Relaxed structures: TiMoAs2

A uniaxial stress strained TiMoAs2 along [001]. Positive strain is tensile. Indices refer to the conventional cell of the ordered crystal (Pmc21). The atoms and the rest of the lattice relaxed, so that the only stress is the imposed one.

TiMoAs2 (Pmc21), relaxed in r2SCAN (VASP):
{"group": "Pmc2_1", "cell": {"a": 3.426, "b": 6.404, "c": 6.101}, "sites": [["As", "2a", 0, 0.3268, 0.6963], ["As", "2b", 0.5, 0.1801, 0.2984], ["Mo", "2b", 0.5, 0.4389, 0.9874], ["Ti", "2a", 0, 0.0646, 0.9998]]}

TiMoAs2 (Pmc21), relaxed in SOGGA (VASP):
{"group": "Pmc2_1", "cell": {"a": 3.311, "b": 6.439, "c": 6.003}, "sites": [["As", "2a", 0, 0.3194, 0.6877], ["As", "2b", 0.5, 0.1862, 0.3059], ["Mo", "2b", 0.5, 0.4373, 0.9874], ["Ti", "2a", 0, 0.0667, 0.0009]]}

TiMoAs2 (Pmc21), -2% uniaxial strain along [001], relaxed in r2SCAN (VASP):
{"group": "Pmc2_1", "cell": {"a": 3.445, "b": 6.45, "c": 5.979}, "sites": [["As", "2a", 0, 0.326, 0.693], ["As", "2b", 0.5, 0.1798, 0.3015], ["Mo", "2b", 0.5, 0.4384, 0.9872], ["Ti", "2a", 0, 0.0655, 0.0002]]}

TiMoAs2 (Pmc21), -2% uniaxial strain along [001], relaxed in PBEsol (VASP):
{"group": "Pmc2_1", "cell": {"a": 3.361, "b": 6.478, "c": 5.912}, "sites": [["As", "2a", 0, 0.3205, 0.6873], ["As", "2b", 0.5, 0.1838, 0.3061], ["Mo", "2b", 0.5, 0.4378, 0.9876], ["Ti", "2a", 0, 0.0666, 0.0009]]}

TiMoAs2 (Pmc21), -2% uniaxial strain along [001], relaxed in SOGGA (VASP):
{"group": "Pmc2_1", "cell": {"a": 3.33, "b": 6.486, "c": 5.883}, "sites": [["As", "2a", 0, 0.3188, 0.6851], ["As", "2b", 0.5, 0.1855, 0.3082], ["Mo", "2b", 0.5, 0.4373, 0.9876], ["Ti", "2a", 0, 0.067, 0.001]]}

TiMoAs2 (Pmc21), -1% uniaxial strain along [001], relaxed in r2SCAN (VASP):
{"group": "Pmc2_1", "cell": {"a": 3.436, "b": 6.426, "c": 6.04}, "sites": [["As", "2a", 0, 0.3264, 0.6946], ["As", "2b", 0.5, 0.1799, 0.3], ["Mo", "2b", 0.5, 0.4386, 0.9873], ["Ti", "2a", 0, 0.065, 0]]}

TiMoAs2 (Pmc21), -1% uniaxial strain along [001], relaxed in PBEsol (VASP):
{"group": "Pmc2_1", "cell": {"a": 3.352, "b": 6.455, "c": 5.973}, "sites": [["As", "2a", 0, 0.3208, 0.6887], ["As", "2b", 0.5, 0.1841, 0.305], ["Mo", "2b", 0.5, 0.4377, 0.9875], ["Ti", "2a", 0, 0.0664, 0.0008]]}

TiMoAs2 (Pmc21), -1% uniaxial strain along [001], relaxed in SOGGA (VASP):
{"group": "Pmc2_1", "cell": {"a": 3.32, "b": 6.463, "c": 5.943}, "sites": [["As", "2a", 0, 0.3191, 0.6863], ["As", "2b", 0.5, 0.1859, 0.3071], ["Mo", "2b", 0.5, 0.4372, 0.9875], ["Ti", "2a", 0, 0.0669, 0.0009]]}

TiMoAs2 (Pmc21), +1% uniaxial strain along [001], relaxed in r2SCAN (VASP):
{"group": "Pmc2_1", "cell": {"a": 3.419, "b": 6.379, "c": 6.162}, "sites": [["As", "2a", 0, 0.3272, 0.6981], ["As", "2b", 0.5, 0.18, 0.2966], ["Mo", "2b", 0.5, 0.4395, 0.9876], ["Ti", "2a", 0, 0.0638, 0.9995]]}

TiMoAs2 (Pmc21), +1% uniaxial strain along [001], relaxed in PBEsol (VASP):
{"group": "Pmc2_1", "cell": {"a": 3.334, "b": 6.409, "c": 6.093}, "sites": [["As", "2a", 0, 0.3213, 0.6916], ["As", "2b", 0.5, 0.1846, 0.3023], ["Mo", "2b", 0.5, 0.438, 0.9875], ["Ti", "2a", 0, 0.0659, 0.0006]]}

TiMoAs2 (Pmc21), +1% uniaxial strain along [001], relaxed in SOGGA (VASP):
{"group": "Pmc2_1", "cell": {"a": 3.302, "b": 6.417, "c": 6.063}, "sites": [["As", "2a", 0, 0.3196, 0.6891], ["As", "2b", 0.5, 0.1864, 0.3045], ["Mo", "2b", 0.5, 0.4374, 0.9874], ["Ti", "2a", 0, 0.0664, 0.0008]]}

TiMoAs2 (Pmc21), +2% uniaxial strain along [001], relaxed in r2SCAN (VASP):
{"group": "Pmc2_1", "cell": {"a": 3.411, "b": 6.353, "c": 6.223}, "sites": [["As", "2a", 0, 0.3276, 0.7002], ["As", "2b", 0.5, 0.1799, 0.2947], ["Mo", "2b", 0.5, 0.4403, 0.9878], ["Ti", "2a", 0, 0.0628, 0.9993]]}

TiMoAs2 (Pmc21), +2% uniaxial strain along [001], relaxed in PBEsol (VASP):
{"group": "Pmc2_1", "cell": {"a": 3.325, "b": 6.387, "c": 6.154}, "sites": [["As", "2a", 0, 0.3215, 0.6931], ["As", "2b", 0.5, 0.1848, 0.3008], ["Mo", "2b", 0.5, 0.4383, 0.9876], ["Ti", "2a", 0, 0.0654, 0.0004]]}

TiMoAs2 (Pmc21), +2% uniaxial strain along [001], relaxed in SOGGA (VASP):
{"group": "Pmc2_1", "cell": {"a": 3.294, "b": 6.394, "c": 6.123}, "sites": [["As", "2a", 0, 0.3199, 0.6907], ["As", "2b", 0.5, 0.1867, 0.3031], ["Mo", "2b", 0.5, 0.4377, 0.9875], ["Ti", "2a", 0, 0.066, 0.0007]]}

TiMoAs2 (Pmc21), +2% uniaxial strain along [001], other dimensions held, relaxed in r2SCAN (VASP):
{"group": "Pmc2_1", "cell": {"a": 3.426, "b": 6.405, "c": 6.223}, "sites": [["As", "2a", 0, 0.3282, 0.7005], ["As", "2b", 0.5, 0.1801, 0.2945], ["Mo", "2b", 0.5, 0.4401, 0.9881], ["Ti", "2a", 0, 0.0632, 0.9988]]}

TiMoAs2 (Pmc21), +2% uniaxial strain along [001], other dimensions held, relaxed in PBEsol (VASP):
{"group": "Pmc2_1", "cell": {"a": 3.343, "b": 6.431, "c": 6.154}, "sites": [["As", "2a", 0, 0.3223, 0.6937], ["As", "2b", 0.5, 0.1849, 0.3004], ["Mo", "2b", 0.5, 0.4385, 0.9878], ["Ti", "2a", 0, 0.0654, 0]]}

TiMoAs2 (Pmc21), +2% uniaxial strain along [001], other dimensions held, relaxed in SOGGA (VASP):
{"group": "Pmc2_1", "cell": {"a": 3.311, "b": 6.44, "c": 6.123}, "sites": [["As", "2a", 0, 0.3206, 0.6911], ["As", "2b", 0.5, 0.1868, 0.3028], ["Mo", "2b", 0.5, 0.4379, 0.9877], ["Ti", "2a", 0, 0.066, 0.0003]]}
